Relaxed structures: CoNiInSb

One point defect at a time was put into CoNiInSb: In vacancy; Co-on-Sb antisite. The perfect cell has 32 atoms. Its lattice was held, and the atoms relaxed.

A neutral In vacancy in CoNiInSb (Pmma), 32-atom cell, spin-polarized, relaxed in r2SCAN:
{"group": "Fmm2", "cell": {"a": 9.891, "b": 16.119, "c": 13.813}, "sites": [["Co", "16e", 0.1244, 0.1256, 0.499], ["Co", "16e", 0.1267, 0.1189, 0.998], ["In", "4a", 0, 0, 0.4177], ["In", "8b", 0.25, 0.25, 0.0804], ["In", "8c", 0, 0.2466, 0.9184], ["In", "8d", 0.2424, 0, 0.5864], ["Ni", "8d", 0.1213, 0, 0.7552], ["Ni", "8d", 0.1252, 0, 0.2505], ["Ni", "16e", 0.1258, 0.2477, 0.2492], ["Sb", "8c", 0, 0.1231, 0.1645], ["Sb", "8c", 0, 0.1262, 0.6669], ["Sb", "16e", 0.2471, 0.1238, 0.8337]]}

A neutral In vacancy in CoNiInSb (Pmma), 32-atom cell, spin-polarized, relaxed in PBEsol:
{"group": "Fmm2", "cell": {"a": 9.953, "b": 15.804, "c": 13.614}, "sites": [["Co", "16e", 0.1197, 0.1204, 0.9981], ["Co", "16e", 0.1251, 0.1237, 0.4992], ["In", "4a", 0, 0, 0.4181], ["In", "8b", 0.25, 0.25, 0.0775], ["In", "8c", 0, 0.2499, 0.9186], ["In", "8d", 0.2479, 0, 0.5851], ["Ni", "8d", 0.1217, 0, 0.7556], ["Ni", "8d", 0.1259, 0, 0.2518], ["Ni", "16e", 0.1256, 0.2485, 0.2486], ["Sb", "8c", 0, 0.1234, 0.1644], ["Sb", "8c", 0, 0.1249, 0.6646], ["Sb", "16e", 0.2464, 0.1245, 0.8362]]}

A neutral Co-on-Sb antisite in CoNiInSb (Pmma), 32-atom cell, spin-polarized, relaxed in r2SCAN:
{"group": "Fmm2", "cell": {"a": 9.891, "b": 16.119, "c": 13.813}, "sites": [["Co", "4a", 0, 0, 0.218], ["Co", "8d", 0.123, 0, 0.3757], ["Co", "8d", 0.1259, 0, 0.8721], ["Co", "16e", 0.126, 0.2479, 0.8746], ["In", "8c", 0, 0.1233, 0.957], ["In", "8c", 0, 0.1263, 0.4572], ["In", "16e", 0.2428, 0.1235, 0.2906], ["Ni", "16e", 0.1216, 0.1243, 0.1255], ["Ni", "16e", 0.1259, 0.1254, 0.6247], ["Sb", "4a", 0, 0, 0.7066], ["Sb", "8b", 0.25, 0.25, 0.0413], ["Sb", "8c", 0, 0.2495, 0.2091], ["Sb", "8d", 0.2389, 0, 0.0446]]}

A neutral Co-on-Sb antisite in CoNiInSb (Pmma), 32-atom cell, spin-polarized, relaxed in PBEsol:
{"group": "Fmm2", "cell": {"a": 9.953, "b": 15.804, "c": 13.614}, "sites": [["Co", "4a", 0, 0, 0.2146], ["Co", "8d", 0.1204, 0, 0.3682], ["Co", "8d", 0.1342, 0, 0.8697], ["Co", "16e", 0.1239, 0.2475, 0.8777], ["In", "8c", 0, 0.1197, 0.9554], ["In", "8c", 0, 0.1247, 0.4572], ["In", "16e", 0.2431, 0.1269, 0.2915], ["Ni", "16e", 0.1207, 0.1227, 0.1259], ["Ni", "16e", 0.1256, 0.1249, 0.6256], ["Sb", "4a", 0, 0, 0.7111], ["Sb", "8b", 0.25, 0.25, 0.0415], ["Sb", "8c", 0, 0.2497, 0.2124], ["Sb", "8d", 0.2424, 0, 0.0413]]}
